Relaxed structures: MgZn3SSe3

One point defect at a time was put into MgZn3SSe3: Zn vacancy (next to 4 Se); Li interstitial. The perfect cell has 32 atoms. Its lattice was held, and the atoms relaxed.

MgZn3SSe3 (P3m1), relaxed in r2SCAN:
{"group": "P3m1", "cell": {"a": 3.996, "c": 13.174}, "sites": [["Mg", "1b", "1/3", "2/3", 0.2472], ["S", "1a", 0, 0, 0.8091], ["Se", "1a", 0, 0, 0.3214], ["Se", "1b", "1/3", "2/3", 0.0513], ["Se", "1b", "1/3", "2/3", 0.5702], ["Zn", "1a", 0, 0, 0.5073], ["Zn", "1a", 0, 0, 0.9864], ["Zn", "1b", "1/3", "2/3", 0.7571]]}

A neutral Zn vacancy (next to 4 Se) in MgZn3SSe3 (P3m1), 32-atom cell, relaxed in r2SCAN:
{"group": "P3m1", "cell": {"a": 7.993, "c": 13.174}, "sites": [["Mg", "1c", "2/3", "1/3", 0.7504], ["Mg", "3d", 0.1595, 0.319, 0.7511], ["S", "1a", 0, 0, 0.1926], ["S", "3d", 0.5002, 0.0004, 0.1909], ["Se", "1a", 0, 0, 0.6634], ["Se", "1c", "2/3", "1/3", 0.4312], ["Se", "1c", "2/3", "1/3", 0.9476], ["Se", "3d", 0.0028, 0.5014, 0.6794], ["Se", "3d", 0.1656, 0.3313, 0.4311], ["Se", "3d", 0.1663, 0.3325, 0.9487], ["Zn", "1a", 0, 0, 0.0158], ["Zn", "1c", "2/3", "1/3", 0.2435], ["Zn", "3d", 0.004, 0.502, 0.4938], ["Zn", "3d", 0.1674, 0.3349, 0.246], ["Zn", "3d", 0.5, 0, 0.0135]]}

A neutral Zn vacancy (next to 4 Se) in MgZn3SSe3 (P3m1), 32-atom cell, relaxed in PBEsol:
{"group": "P3m1", "cell": {"a": 7.945, "c": 13.131}, "sites": [["Mg", "1c", "2/3", "1/3", 0.7506], ["Mg", "3d", 0.1584, 0.3168, 0.7514], ["S", "1a", 0, 0, 0.1932], ["S", "3d", 0.0001, 0.5, 0.1918], ["Se", "1a", 0, 0, 0.6573], ["Se", "1c", "2/3", "1/3", 0.4309], ["Se", "1c", "2/3", "1/3", 0.9486], ["Se", "3d", 0.0035, 0.5018, 0.6773], ["Se", "3d", 0.1622, 0.3244, 0.432], ["Se", "3d", 0.1661, 0.3322, 0.9494], ["Zn", "1a", 0, 0, 0.0171], ["Zn", "1c", "2/3", "1/3", 0.2437], ["Zn", "3d", 0.0001, 0.5, 0.0147], ["Zn", "3d", 0.0059, 0.5029, 0.4917], ["Zn", "3d", 0.1672, 0.3344, 0.2471]]}

A neutral Li interstitial in MgZn3SSe3 (P3m1), 32-atom cell, relaxed in r2SCAN:
{"group": "P3m1", "cell": {"a": 7.993, "c": 13.174}, "sites": [["Li", "1a", 0, 0, 0.1091], ["Mg", "1b", "1/3", "2/3", 0.7418], ["Mg", "3d", 0.3327, 0.1663, 0.7511], ["S", "1c", "2/3", "1/3", 0.1884], ["S", "3d", 0.1641, 0.3282, 0.1865], ["Se", "1b", "1/3", "2/3", 0.4259], ["Se", "1b", "1/3", "2/3", 0.9385], ["Se", "1c", "2/3", "1/3", 0.6788], ["Se", "3d", 0.1652, 0.3304, 0.6753], ["Se", "3d", 0.3316, 0.1658, 0.9478], ["Se", "3d", 0.3344, 0.1672, 0.4287], ["Zn", "1b", "1/3", "2/3", 0.2385], ["Zn", "1c", "2/3", "1/3", 0.0114], ["Zn", "1c", "2/3", "1/3", 0.4927], ["Zn", "3d", 0.167, 0.334, 0.4892], ["Zn", "3d", 0.1727, 0.3453, 0.0075], ["Zn", "3d", 0.341, 0.1705, 0.2437]]}

A neutral Li interstitial in MgZn3SSe3 (P3m1), 32-atom cell, relaxed in PBEsol:
{"group": "P3m1", "cell": {"a": 7.945, "c": 13.131}, "sites": [["Li", "1a", 0, 0, 0.1057], ["Mg", "1b", "1/3", "2/3", 0.7412], ["Mg", "3d", 0.3329, 0.1664, 0.7521], ["S", "1c", "2/3", "1/3", 0.1891], ["S", "3d", 0.1647, 0.3294, 0.1874], ["Se", "1b", "1/3", "2/3", 0.4258], ["Se", "1b", "1/3", "2/3", 0.9387], ["Se", "1c", "2/3", "1/3", 0.6773], ["Se", "3d", 0.1647, 0.3294, 0.6738], ["Se", "3d", 0.3316, 0.1658, 0.9494], ["Se", "3d", 0.3344, 0.1672, 0.4281], ["Zn", "1b", "1/3", "2/3", 0.2393], ["Zn", "1c", "2/3", "1/3", 0.0128], ["Zn", "1c", "2/3", "1/3", 0.4917], ["Zn", "3d", 0.1667, 0.3335, 0.4882], ["Zn", "3d", 0.173, 0.346, 0.0087], ["Zn", "3d", 0.3402, 0.1701, 0.2433]]}
